Relaxed structures: Sc4CSe3

In Sc4CSe3, one Sc atom in 16 (12-fold site) was replaced by V, Y or Mo. All runs used one cell of 32 atoms, in which the atoms and the lattice relaxed.

Sc4CSe3 (Cmmm), relaxed in r2SCAN+D3(BJ)-ATM:
{"group": "Cmmm", "cell": {"a": 7.557, "b": 10.571, "c": 3.65}, "sites": [["C", "2c", 0, 0.5, 0.5], ["Sc", "4g", 0.2068, 0.5, 0], ["Sc", "4j", 0, 0.2823, 0.5], ["Se", "2d", 0, 0, 0.5], ["Se", "4e", 0.25, 0.25, 0]]}

V substituting for Sc (12-fold site) in Sc4CSe3 (Cmmm), 1 in 16, spin-polarized, relaxed in r2SCAN:
{"group": "Imm2", "cell": {"a": 7.562, "b": 14.59, "c": 10.621}, "sites": [["C", "2a", 0, 0, 0.502], ["C", "2b", 0, 0.5, 0.4944], ["C", "4d", 0, 0.2509, 0.4999], ["Sc", "2a", 0, 0, 0.2859], ["Sc", "2a", 0, 0, 0.7185], ["Sc", "2b", 0, 0.5, 0.2839], ["Sc", "4d", 0, 0.2467, 0.2809], ["Sc", "4d", 0, 0.2499, 0.7167], ["Sc", "8e", 0.2069, 0.1242, 0.5007], ["Sc", "8e", 0.2078, 0.3749, 0.5009], ["Se", "2a", 0, 0, 0.0006], ["Se", "2b", 0, 0.5, 0.0028], ["Se", "4d", 0, 0.2493, 0.0014], ["Se", "8e", 0.2416, 0.3797, 0.7509], ["Se", "8e", 0.2489, 0.3738, 0.2509], ["V", "2b", 0, 0.5, 0.7004]]}

V substituting for Sc (12-fold site) in Sc4CSe3 (Cmmm), 1 in 16, spin-polarized, relaxed in PBEsol:
{"group": "Imm2", "cell": {"a": 7.477, "b": 14.381, "c": 10.49}, "sites": [["C", "2a", 0, 0, 0.5023], ["C", "2b", 0, 0.5, 0.4972], ["C", "4d", 0, 0.249, 0.4985], ["Sc", "2a", 0, 0, 0.2828], ["Sc", "2a", 0, 0, 0.7206], ["Sc", "2b", 0, 0.5, 0.2838], ["Sc", "4d", 0, 0.2456, 0.2782], ["Sc", "4d", 0, 0.251, 0.7176], ["Sc", "8e", 0.2078, 0.3746, 0.5013], ["Sc", "8e", 0.2079, 0.1243, 0.5016], ["Se", "2a", 0, 0, 0.0013], ["Se", "2b", 0, 0.5, 0.0046], ["Se", "4d", 0, 0.2493, 0.0021], ["Se", "8e", 0.2374, 0.3819, 0.7518], ["Se", "8e", 0.2487, 0.3734, 0.2515], ["V", "2b", 0, 0.5, 0.6898]]}

V substituting for Sc (12-fold site) in Sc4CSe3 (Cmmm), 1 in 16, spin-polarized, relaxed in r2SCAN+D3(BJ)-ATM:
{"group": "Imm2", "cell": {"a": 7.532, "b": 14.53, "c": 10.57}, "sites": [["C", "2a", 0, 0, 0.5019], ["C", "2b", 0, 0.5, 0.4944], ["C", "4d", 0, 0.2508, 0.4999], ["Sc", "2a", 0, 0, 0.285], ["Sc", "2a", 0, 0, 0.719], ["Sc", "2b", 0, 0.5, 0.2834], ["Sc", "4d", 0, 0.2468, 0.2804], ["Sc", "4d", 0, 0.2499, 0.7174], ["Sc", "8e", 0.2071, 0.1243, 0.5007], ["Sc", "8e", 0.208, 0.375, 0.501], ["Se", "2a", 0, 0, 0.0006], ["Se", "2b", 0, 0.5, 0.0014], ["Se", "4d", 0, 0.2493, 0.0014], ["Se", "8e", 0.2416, 0.3796, 0.751], ["Se", "8e", 0.2489, 0.3739, 0.2509], ["V", "2b", 0, 0.5, 0.7017]]}

Y substituting for Sc (12-fold site) in Sc4CSe3 (Cmmm), 1 in 16, relaxed in r2SCAN:
{"group": "Imm2", "cell": {"a": 7.63, "b": 14.733, "c": 10.655}, "sites": [["C", "2a", 0, 0, 0.4991], ["C", "2b", 0, 0.5, 0.4962], ["C", "4d", 0, 0.2507, 0.5002], ["Sc", "2a", 0, 0, 0.2834], ["Sc", "2a", 0, 0, 0.7152], ["Sc", "2b", 0, 0.5, 0.2821], ["Sc", "4d", 0, 0.2499, 0.7165], ["Sc", "4d", 0, 0.2536, 0.2842], ["Sc", "8e", 0.2053, 0.1258, 0.4994], ["Sc", "8e", 0.2059, 0.3756, 0.4991], ["Se", "2a", 0, 0, 0], ["Se", "2b", 0, 0.5, 0.0065], ["Se", "4d", 0, 0.2506, 0.9983], ["Se", "8e", 0.2416, 0.1292, 0.2491], ["Se", "8e", 0.2483, 0.1242, 0.7495], ["Y", "2b", 0, 0.5, 0.731]]}

Y substituting for Sc (12-fold site) in Sc4CSe3 (Cmmm), 1 in 16, relaxed in PBEsol:
{"group": "Imm2", "cell": {"a": 7.556, "b": 14.553, "c": 10.522}, "sites": [["C", "2a", 0, 0, 0.5036], ["C", "2b", 0, 0.5, 0.5009], ["C", "4d", 0, 0.2492, 0.4998], ["Sc", "2a", 0, 0, 0.7191], ["Sc", "2b", 0, 0.5, 0.2834], ["Sc", "2b", 0, 0.5, 0.7184], ["Sc", "4d", 0, 0.246, 0.7174], ["Sc", "4d", 0, 0.25, 0.2819], ["Sc", "8e", 0.2059, 0.3743, 0.5009], ["Sc", "8e", 0.2064, 0.1244, 0.5008], ["Se", "2a", 0, 0, 0.9922], ["Se", "2b", 0, 0.5, 0.0002], ["Se", "4d", 0, 0.2495, 0.0013], ["Se", "8e", 0.2413, 0.3707, 0.7512], ["Se", "8e", 0.2481, 0.3759, 0.2505], ["Y", "2a", 0, 0, 0.2675]]}

Y substituting for Sc (12-fold site) in Sc4CSe3 (Cmmm), 1 in 16, relaxed in r2SCAN+D3(BJ)-ATM:
{"group": "Imm2", "cell": {"a": 7.599, "b": 14.671, "c": 10.604}, "sites": [["C", "2a", 0, 0, 0.5038], ["C", "2b", 0, 0.5, 0.5009], ["C", "4d", 0, 0.2493, 0.4998], ["Sc", "2a", 0, 0, 0.7184], ["Sc", "2b", 0, 0.5, 0.2842], ["Sc", "2b", 0, 0.5, 0.7173], ["Sc", "4d", 0, 0.2463, 0.7164], ["Sc", "4d", 0, 0.2501, 0.2829], ["Sc", "8e", 0.2056, 0.3742, 0.5006], ["Sc", "8e", 0.2062, 0.1245, 0.5009], ["Se", "2a", 0, 0, 0.9932], ["Se", "2b", 0, 0.5, 0], ["Se", "4d", 0, 0.2494, 0.0016], ["Se", "8e", 0.2416, 0.3708, 0.751], ["Se", "8e", 0.2482, 0.3758, 0.2505], ["Y", "2a", 0, 0, 0.2687]]}

Mo substituting for Sc (12-fold site) in Sc4CSe3 (Cmmm), 1 in 16, relaxed in r2SCAN:
{"group": "Imm2", "cell": {"a": 7.575, "b": 14.545, "c": 10.621}, "sites": [["C", "2a", 0, 0, 0.5114], ["C", "2b", 0, 0.5, 0.4986], ["C", "4d", 0, 0.25, 0.5015], ["Mo", "2a", 0, 0, 0.3059], ["Sc", "2a", 0, 0, 0.7152], ["Sc", "2b", 0, 0.5, 0.2835], ["Sc", "2b", 0, 0.5, 0.7157], ["Sc", "4d", 0, 0.248, 0.2844], ["Sc", "4d", 0, 0.2514, 0.7204], ["Sc", "8e", 0.2061, 0.1218, 0.497], ["Sc", "8e", 0.2072, 0.3749, 0.4984], ["Se", "2a", 0, 0, 0.9998], ["Se", "2b", 0, 0.5, 0.9974], ["Se", "4d", 0, 0.2512, 0.9977], ["Se", "8e", 0.242, 0.1201, 0.2478], ["Se", "8e", 0.2494, 0.3737, 0.2479]]}

Mo substituting for Sc (12-fold site) in Sc4CSe3 (Cmmm), 1 in 16, relaxed in PBEsol:
{"group": "Imm2", "cell": {"a": 7.512, "b": 14.366, "c": 10.475}, "sites": [["C", "2a", 0, 0, 0.5016], ["C", "2b", 0, 0.5, 0.4918], ["C", "4d", 0, 0.2496, 0.4985], ["Mo", "2b", 0, 0.5, 0.696], ["Sc", "2a", 0, 0, 0.2825], ["Sc", "2a", 0, 0, 0.7187], ["Sc", "2b", 0, 0.5, 0.2853], ["Sc", "4d", 0, 0.2483, 0.2778], ["Sc", "4d", 0, 0.2518, 0.7182], ["Sc", "8e", 0.2065, 0.3771, 0.5029], ["Sc", "8e", 0.2066, 0.1252, 0.5016], ["Se", "2a", 0, 0, 0.0026], ["Se", "2b", 0, 0.5, 0.9941], ["Se", "4d", 0, 0.2488, 0.0015], ["Se", "8e", 0.2413, 0.3802, 0.7523], ["Se", "8e", 0.2497, 0.3739, 0.252]]}

Mo substituting for Sc (12-fold site) in Sc4CSe3 (Cmmm), 1 in 16, relaxed in r2SCAN+D3(BJ)-ATM:
{"group": "Imm2", "cell": {"a": 7.547, "b": 14.487, "c": 10.568}, "sites": [["C", "2a", 0, 0, 0.5014], ["C", "2b", 0, 0.5, 0.4888], ["C", "4d", 0, 0.25, 0.4985], ["Mo", "2b", 0, 0.5, 0.695], ["Sc", "2a", 0, 0, 0.2839], ["Sc", "2a", 0, 0, 0.7173], ["Sc", "2b", 0, 0.5, 0.2842], ["Sc", "4d", 0, 0.2485, 0.279], ["Sc", "4d", 0, 0.252, 0.7165], ["Sc", "8e", 0.2063, 0.3781, 0.503], ["Sc", "8e", 0.2073, 0.1251, 0.5016], ["Se", "2a", 0, 0, 0.0025], ["Se", "2b", 0, 0.5, 0.9991], ["Se", "4d", 0, 0.2488, 0.0019], ["Se", "8e", 0.2423, 0.3798, 0.7522], ["Se", "8e", 0.2496, 0.1263, 0.7521]]}
